Relaxed structures: CdGeP2

In CdGeP2, one Ge atom in 8 was replaced by B, Sn or Pb. All runs used one cell of 32 atoms, in which the atoms and the lattice relaxed.

B substituting for Ge in CdGeP2 (I-42d), 1 in 8, relaxed in r2SCAN (VASP):
{"group": "I-4", "cell": {"a": 8.092, "c": 21.235}, "sites": [["B", "2d", 0, 0.5, 0.75], ["Cd", "4e", 0, 0, 0.2537], ["Cd", "4f", 0, 0.5, 0.0055], ["Cd", "8g", 0.2407, 0.2519, 0.6278], ["Ge", "2a", 0, 0, 0], ["Ge", "2b", 0, 0, 0.5], ["Ge", "2c", 0, 0.5, 0.25], ["Ge", "8g", 0.241, 0.741, 0.6296], ["P", "8g", 0.0137, 0.7062, 0.6966], ["P", "8g", 0.0151, 0.2373, 0.9382], ["P", "8g", 0.0153, 0.735, 0.1876], ["P", "8g", 0.0213, 0.228, 0.4333]]}

B substituting for Ge in CdGeP2 (I-42d), 1 in 8, relaxed in PBEsol (VASP):
{"group": "I-4", "cell": {"a": 8.032, "c": 21.232}, "sites": [["B", "2d", 0, 0.5, 0.75], ["Cd", "4e", 0, 0, 0.2537], ["Cd", "4f", 0, 0.5, 0.0058], ["Cd", "8g", 0.2403, 0.2518, 0.6277], ["Ge", "2a", 0, 0, 0], ["Ge", "2b", 0, 0, 0.5], ["Ge", "2c", 0, 0.5, 0.25], ["Ge", "8g", 0.2406, 0.7407, 0.6298], ["P", "8g", 0.012, 0.7068, 0.697], ["P", "8g", 0.0134, 0.2393, 0.9383], ["P", "8g", 0.0134, 0.7368, 0.1876], ["P", "8g", 0.0199, 0.2294, 0.433]]}

Sn substituting for Ge in CdGeP2 (I-42d), 1 in 8, relaxed in r2SCAN (VASP):
{"group": "I-4", "cell": {"a": 8.182, "c": 21.839}, "sites": [["Cd", "4e", 0, 0, 0.2494], ["Cd", "4f", 0, 0.5, 0.5039], ["Cd", "8g", 0.2466, 0.2526, 0.1233], ["Ge", "2a", 0, 0, 0], ["Ge", "2b", 0, 0, 0.5], ["Ge", "2c", 0, 0.5, 0.25], ["Ge", "8g", 0.2451, 0.2535, 0.3767], ["P", "8g", 0.0161, 0.2369, 0.4402], ["P", "8g", 0.017, 0.7323, 0.1875], ["P", "8g", 0.0179, 0.7462, 0.6827], ["P", "8g", 0.0182, 0.2303, 0.9367], ["Sn", "2d", 0, 0.5, 0.75]]}

Sn substituting for Ge in CdGeP2 (I-42d), 1 in 8, relaxed in PBEsol (VASP):
{"group": "I-4", "cell": {"a": 8.124, "c": 21.84}, "sites": [["Cd", "4e", 0, 0, 0.2493], ["Cd", "4f", 0, 0.5, 0.5039], ["Cd", "8g", 0.2465, 0.2527, 0.1234], ["Ge", "2a", 0, 0, 0], ["Ge", "2b", 0, 0, 0.5], ["Ge", "2c", 0, 0.5, 0.25], ["Ge", "8g", 0.2453, 0.2535, 0.3766], ["P", "8g", 0.0145, 0.2386, 0.4401], ["P", "8g", 0.0154, 0.734, 0.1875], ["P", "8g", 0.016, 0.748, 0.6827], ["P", "8g", 0.0163, 0.232, 0.9366], ["Sn", "2d", 0, 0.5, 0.75]]}

Pb substituting for Ge in CdGeP2 (I-42d), 1 in 8, relaxed in r2SCAN (VASP):
{"group": "I-4", "cell": {"a": 8.193, "c": 21.935}, "sites": [["Cd", "4e", 0, 0, 0.2492], ["Cd", "4f", 0, 0.5, 0.5055], ["Cd", "8g", 0.2451, 0.2531, 0.1225], ["Ge", "2a", 0, 0, 0], ["Ge", "2b", 0, 0, 0.5], ["Ge", "2c", 0, 0.5, 0.25], ["Ge", "8g", 0.243, 0.255, 0.3773], ["P", "8g", 0.0154, 0.2386, 0.4413], ["P", "8g", 0.0169, 0.7321, 0.1875], ["P", "8g", 0.018, 0.7527, 0.6802], ["P", "8g", 0.0191, 0.2292, 0.9364], ["Pb", "2d", 0, 0.5, 0.75]]}

Pb substituting for Ge in CdGeP2 (I-42d), 1 in 8, relaxed in PBEsol (VASP):
{"group": "I-4", "cell": {"a": 8.135, "c": 21.931}, "sites": [["Cd", "4e", 0, 0, 0.2491], ["Cd", "4f", 0, 0.5, 0.5054], ["Cd", "8g", 0.2448, 0.2532, 0.1226], ["Ge", "2a", 0, 0, 0], ["Ge", "2b", 0, 0, 0.5], ["Ge", "2c", 0, 0.5, 0.25], ["Ge", "8g", 0.2432, 0.2548, 0.3773], ["P", "8g", 0.0139, 0.2403, 0.4412], ["P", "8g", 0.0153, 0.7339, 0.1875], ["P", "8g", 0.0159, 0.7543, 0.6803], ["P", "8g", 0.0171, 0.2308, 0.9363], ["Pb", "2d", 0, 0.5, 0.75]]}
